Relaxed structures: Hg2SiTe4

Films of Hg2SiTe4 with (101) faces were cut to different thicknesses. Each has the bulk's composition, and bare surfaces. Indices refer to the conventional cell of the ordered crystal (I-42m). The in-plane lattice was held at the bulk's, and all atoms relaxed.

The (101) surface of Hg2SiTe4 (I-42m), 5.6 Å film, relaxed in HSE06:
7
Lattice="6.5109 0 0 -3.2555 6.5847 0 0 0 16.8984" pbc="T T F"
Te 4.624 2.762 6.414
Te 1.971 5.225 7.35
Hg -0.13 1.299 7.868
Si 3.347 3.389 8.449
Hg -0.13 5.479 9.03
Te 1.971 1.552 9.548
Te -1.887 4.016 10.484

The (101) surface of Hg2SiTe4 (I-42m), 5.6 Å film, relaxed in PBEsol:
7
Lattice="6.3978 0 0 -3.1989 6.4942 0 0 0 16.8984" pbc="T T F"
Te 4.582 2.758 6.405
Te 1.91 5.141 7.303
Hg -0.149 1.206 7.884
Si 3.31 3.342 8.449
Hg -0.149 5.479 9.014
Te 1.91 1.544 9.595
Te -1.816 3.927 10.493

The (101) surface of Hg2SiTe4 (I-42m), 5.6 Å film, relaxed in r2SCAN:
7
Lattice="6.5132 0 0 -3.2566 6.5832 0 0 0 16.8984" pbc="T T F"
Te 4.613 2.751 6.408
Te 1.981 5.236 7.326
Hg -0.12 1.35 7.893
Si 3.334 3.388 8.449
Hg -0.12 5.427 9.005
Te 1.981 1.541 9.572
Te -1.9 4.025 10.49

The (101) surface of Hg2SiTe4 (I-42m), 11.1 Å film, relaxed in HSE06:
14
Lattice="6.5109 0 0 -3.2555 6.5847 0 0 0 22.4659" pbc="T T F"
Te 4.634 2.991 6.285
Te 1.758 5.27 7.537
Hg -0.241 1.233 7.595
Si 3.335 3.464 8.331
Te 1.843 1.66 9.311
Hg 0.098 5.844 9.742
Te -1.661 3.722 10.336
Te 1.595 6.445 12.13
Hg 3.354 4.323 12.723
Te 1.843 1.922 13.155
Si 3.335 0.118 14.135
Hg -0.241 2.349 14.87
Te -1.497 4.897 14.928
Te 4.634 0.591 16.18

The (101) surface of Hg2SiTe4 (I-42m), 11.1 Å film, relaxed in PBEsol:
14
Lattice="6.3978 0 0 -3.1989 6.4942 0 0 0 22.4659" pbc="T T F"
Te 4.599 3 6.311
Te 1.663 5.179 7.535
Hg -0.266 1.169 7.648
Si 3.289 3.422 8.355
Te 1.775 1.654 9.388
Hg 0.104 5.797 9.787
Te -1.569 3.616 10.361
Te 1.63 6.411 12.105
Hg 3.303 4.23 12.679
Te 1.775 1.879 13.078
Si 3.289 0.111 14.11
Hg -0.266 2.364 14.818
Te -1.535 4.848 14.931
Te 4.599 0.533 16.154

The (101) surface of Hg2SiTe4 (I-42m), 11.1 Å film, relaxed in r2SCAN:
14
Lattice="6.5132 0 0 -3.2566 6.5832 0 0 0 22.4659" pbc="T T F"
Te 4.627 2.991 6.271
Te 1.752 5.269 7.517
Hg -0.245 1.242 7.6
Si 3.334 3.464 8.325
Te 1.837 1.658 9.323
Hg 0.113 5.844 9.74
Te -1.649 3.712 10.335
Te 1.608 6.452 12.131
Hg 3.37 4.32 12.726
Te 1.837 1.923 13.143
Si 3.334 0.117 14.14
Hg -0.245 2.339 14.865
Te -1.505 4.896 14.949
Te 4.627 0.59 16.195

The (101) surface of Hg2SiTe4 (I-42m), 16.7 Å film, relaxed in HSE06:
21
Lattice="6.5109 0 0 -3.2555 6.5847 0 0 0 28.0334" pbc="T T F"
Te 4.566 2.954 6.23
Te 1.735 5.3 7.491
Hg -0.263 1.274 7.584
Si 3.294 3.479 8.28
Te 1.805 1.698 9.318
Hg 0.08 5.889 9.701
Te -1.668 3.738 10.255
Te 1.624 6.524 12.045
Hg 3.309 4.303 12.588
Te 1.76 2.014 13.272
Si 3.329 0.193 14.017
Te -1.496 4.957 14.761
Hg 0.053 2.668 15.445
Te 4.88 0.447 15.988
Te 1.587 3.233 17.778
Hg 3.335 1.082 18.332
Te -1.45 5.273 18.715
Si 0.038 3.492 19.753
Hg 2.992 5.697 20.449
Te 4.99 1.671 20.542
Te 1.31 4.017 21.803

The (101) surface of Hg2SiTe4 (I-42m), 16.7 Å film, relaxed in PBEsol:
21
Lattice="6.3978 0 0 -3.1989 6.4942 0 0 0 28.0334" pbc="T T F"
Te 4.506 2.97 6.287
Te 1.643 5.246 7.525
Hg -0.289 1.251 7.689
Si 3.237 3.461 8.342
Te 1.733 1.721 9.45
Hg 0.076 5.865 9.774
Te -1.581 3.657 10.312
Te 4.868 0.007 12.046
Hg 3.259 4.237 12.589
Te 1.694 1.982 13.242
Si 3.294 0.19 14.017
Te -1.505 4.893 14.791
Hg 0.06 2.638 15.444
Te 4.868 0.374 15.987
Te 1.617 3.218 17.721
Hg 3.275 1.01 18.259
Te -1.466 5.154 18.583
Si 0.038 3.414 19.692
Hg 2.91 5.624 20.344
Te 4.842 1.63 20.508
Te 1.308 3.905 21.746

The (101) surface of Hg2SiTe4 (I-42m), 16.7 Å film, relaxed in r2SCAN:
21
Lattice="6.5132 0 0 -3.2566 6.5832 0 0 0 28.0334" pbc="T T F"
Te 4.546 2.934 6.211
Te 1.73 5.298 7.467
Hg -0.265 1.289 7.596
Si 3.288 3.474 8.272
Te 1.796 1.698 9.341
Hg 0.094 5.892 9.691
Te -1.656 3.729 10.246
Te 1.642 6.541 12.035
Hg 3.311 4.302 12.573
Te 1.757 2.015 13.274
Si 3.339 0.193 14.017
Te -1.499 4.954 14.759
Hg 0.054 2.667 15.46
Te 4.898 0.428 15.998
Te 1.6 3.241 17.787
Hg 3.35 1.078 18.342
Te -1.461 5.271 18.692
Si 0.031 3.495 19.761
Hg 2.991 5.68 20.437
Te 4.987 1.671 20.566
Te 1.289 4.035 21.822
